MnCoNiAl (P4mm)

This crystal was built from FeCoNiAl (P4mm; itself made from CoFe by substitution) by replacing Fe by Mn.

Method
The geometry is from PBEsol (VASP, 500 eV cutoff) under symmetry constraints. Values from the machine-learned potential SevenNet-l3i5 follow a separate relaxation.

Computing times, on virtual CPUs of a shared server
Method | k-points | One run
PBEsol (VASP) | 13×13×7 | 2.7 min on 2 CPUs
SevenNet-l3i5 | n/a | under 1 s on 1 CPU
One run is the wall time to compute the 4-atom cell from scratch, at fixed geometry with those k-points, plus any analysis of its bands, orbitals and charges, which differs between methods.

The density of states is a broadened average over interpolated bands, and can be 20% or more from the value at the Fermi level itself. The formation energy's elemental references include antiferromagnetic fcc Mn. The Fermi velocity is from interpolated bands, which at times puts it 10 to 20% too low. Bulk MnCoNiAl was computed with parallel spins. At its relaxed geometry under PBEsol, the lower of two antiparallel starts ends about 15 meV per magnetic atom higher, and no other order was tried.

Structure
The crystal is tetragonal (P4mm). Its primitive cell in JSON:
{"lattice_angstrom": [[2.8804, 0.0, 0.0], [0.0, 0.0, -2.8804], [0.0, 5.5541, 0.0]], "species": ["Al", "Mn", "Co", "Ni"], "fractional": [[0.0, 0.0, 0.4972], [0.0, 0.0, 0.0048], [0.5, 0.5, 0.2472], [0.5, 0.5, 0.7508]]}

Stability
At 0 K, SevenNet-l3i5 finds no imaginary vibration in a supercell of 32 atoms.

Properties
Property | Method and value
Formation energy (eV/atom) | PBEsol gives −0.319, SevenNet-l3i5 gives −0.353
Spin moment per atom (μB) | PBEsol gives 1.14
Volume per atom (Å³) | PBEsol gives 11.52, SevenNet-l3i5 gives 11.66
Bulk modulus (GPa) | SevenNet-l3i5 gives 177
Density of states at E_F (states/eV per atom) | PBEsol gives 0.49
Mean Fermi velocity (10⁵ m/s) | PBEsol gives 3.7

It has no band gap in PBEsol, and the states at the Fermi level are mainly Mn d, Co d and Ni d.